Ca3ZnO (Pm-3m)

The starting structure is a calculated one from the Alexandria database (agm002564039).

How was it computed?
The geometry is from r2SCAN (our DFT code, 500 eV cutoff) under symmetry constraints. Values from PBEsol (our DFT code) follow a separate relaxation.

Computing times, on virtual CPUs of a shared AMD EPYC server
Method | k-points | One run
r2SCAN (our DFT code) | 8×8×8 | 26 s on 1 CPU
r2SCAN (VASP) | 8×8×8 | not given
PBEsol (our DFT code) | 8×8×8 | 17 s on 1 CPU
SCAN (VASP) | 8×8×8 | not given
rMS-RPBEl (VASP) | 8×8×8 | not given
HSE06 (our DFT code) | 7×7×7 | 26 s on 4 CPUs
One run is the wall time to compute the 5-atom cell from scratch, at fixed geometry with those k-points, plus any analysis of its bands, orbitals and charges, which differs between methods.

The plasma energy is the unscreened one, from the bands' slopes on the Fermi surface, which was sampled on a fine grid of its own, and not on the k-mesh. It is not the plasmon's energy, which is shifted by transitions between bands. Among metals that have been measured, Drude fits to optical data mostly come within 10% of such values for simple and noble metals. They are up to about 40% lower for transition metals and their compounds, and lower still for strongly correlated ones. The product ρλ of resistivity and mean free path follows from the Fermi surface alone, which was sampled on a fine grid of its own, and not on the k-mesh. It assumes one mean free path λ for all electrons, and gives neither ρ nor λ by itself. The smaller it is, the less resistivity a thin film's or wire's surfaces add. As a guide to real films it is rough: among metals that have been measured, fits to resistivity against thickness match it for some, and are larger for most, at times tenfold.

Where are the atoms?
Cubic, Pm-3m (No. 221), with a = 4.803 Å
O 1b (1/2, 1/2, 1/2)
Ca 3c (0, 1/2, 1/2)
Zn 1a (0, 0, 0)

What does the calculation predict?
Property | Method and value
Formation energy (eV/atom) | r2SCAN gives −1.332, PBEsol gives −1.250
Volume per atom (Å³) | r2SCAN gives 22.16, PBEsol gives 21.63
Drude plasma energy (mean over directions), in eV | r2SCAN gives 4.02, PBEsol gives 3.66
Resistivity times mean free path, ρλ (mean over directions), in 10⁻¹⁶ Ω m² | r2SCAN gives 16.5, PBEsol gives 16.7

It has no band gap in r2SCAN, and the states at the Fermi level are mainly Ca d and Zn p. It has none in HSE06 either.

What is known of its stability?
At 0 K, PBEsol finds an imaginary vibration in a supercell of 1080 atoms, which may only come from too few k-points, though local-orbital PBEsol in the program CP2K finds no imaginary vibration at the zone centre.